Relaxed structures: HfSnTe4

One point defect at a time was put into strained HfSnTe4: Sn vacancy; Hf vacancy. The perfect cell has 30 atoms. Its lattice was held, and the atoms relaxed.

HfSnTe4 (I-4), under -1.2% of biaxial strain in the (001) plane, relaxed in PBE (GPAW):
{"group": "I-4", "cell": {"a": 6.406, "c": 11.814}, "sites": [["Hf", "2c", 0, 0.5, 0.25], ["Sn", "2a", 0, 0, 0], ["Te", "8g", 0.2307, 0.7457, 0.6324]]}

A neutral Sn vacancy in HfSnTe4 (I-4), under -1.2% of biaxial strain in the (001) plane, 30-atom cell, relaxed in PBE (GPAW):
{"group": "I-4", "cell": {"a": 14.323, "c": 11.814}, "sites": [["Hf", "2d", 0, 0.5, 0.75], ["Hf", "8g", 0.0594, 0.8384, 0.2282], ["Sn", "8g", 0.1063, 0.3081, 0.5291], ["Te", "8g", 0.0194, 0.9039, 0.8576], ["Te", "8g", 0.0346, 0.688, 0.0842], ["Te", "8g", 0.0657, 0.6505, 0.6311], ["Te", "8g", 0.0853, 0.1588, 0.3817], ["Te", "8g", 0.2234, 0.7691, 0.3154]]}

A neutral Hf vacancy in HfSnTe4 (I-4), under -1.2% of biaxial strain in the (001) plane, 30-atom cell, relaxed in PBE (GPAW):
{"group": "I-4", "cell": {"a": 14.323, "c": 11.814}, "sites": [["Hf", "8g", 0.1068, 0.81, 0.7656], ["Sn", "2b", 0, 0, 0.5], ["Sn", "8g", 0.0993, 0.3166, 0.9881], ["Te", "8g", 0.0391, 0.6578, 0.6554], ["Te", "8g", 0.0412, 0.586, 0.112], ["Te", "8g", 0.0429, 0.1586, 0.3699], ["Te", "8g", 0.0549, 0.1473, 0.8811], ["Te", "8g", 0.2301, 0.7479, 0.3667]]}
